Relaxed structures: LiCl

Superlattices of LiCl and LiBr were built with (111) interfaces. Each has n planes of Cl and then n of Br, and n was varied. Each stands free: its atoms and lattice relaxed, so the two kinds of layer share one in-plane lattice. The two pure crystals are given unstrained, in the same structure.

Li2BrCl (R-3m), 1 + 1 superlattice, relaxed in PBE:
{"group": "R-3m", "cell": {"a": 3.775, "c": 18.475}, "sites": [["Br", "3a", 0, 0, 0], ["Cl", "3b", 0, 0, 0.5], ["Li", "6c", 0, 0, 0.2456]]}

Li2BrCl (R-3m), 2 + 2 superlattice, relaxed in PBE:
{"group": "R-3m", "cell": {"a": 3.776, "c": 36.936}, "sites": [["Br", "6c", 0, 0, 0.377], ["Cl", "6c", 0, 0, 0.1271], ["Li", "3a", 0, 0, 0], ["Li", "3b", 0, 0, 0.5], ["Li", "6c", 0, 0, 0.2457]]}

Li2BrCl (P-3m1), 3 + 3 superlattice, relaxed in PBE:
{"group": "P-3m1", "cell": {"a": 3.776, "c": 18.466}, "sites": [["Br", "1b", 0, 0, 0.5], ["Br", "2d", "1/3", "2/3", 0.6749], ["Cl", "1a", 0, 0, 0], ["Cl", "2d", "1/3", "2/3", 0.1583], ["Li", "2c", 0, 0, 0.2372], ["Li", "2d", "1/3", "2/3", 0.4125], ["Li", "2d", "1/3", "2/3", 0.9209]]}

Li2BrCl (R-3m), 4 + 4 superlattice, relaxed in PBE:
{"group": "R-3m", "cell": {"a": 3.776, "c": 73.86}, "sites": [["Br", "6c", 0, 0, 0.1885], ["Br", "6c", 0, 0, 0.4344], ["Cl", "6c", 0, 0, 0.0594], ["Cl", "6c", 0, 0, 0.3136], ["Li", "3a", 0, 0, 0], ["Li", "3b", 0, 0, 0.5], ["Li", "6c", 0, 0, 0.1229], ["Li", "6c", 0, 0, 0.2542], ["Li", "6c", 0, 0, 0.3729]]}
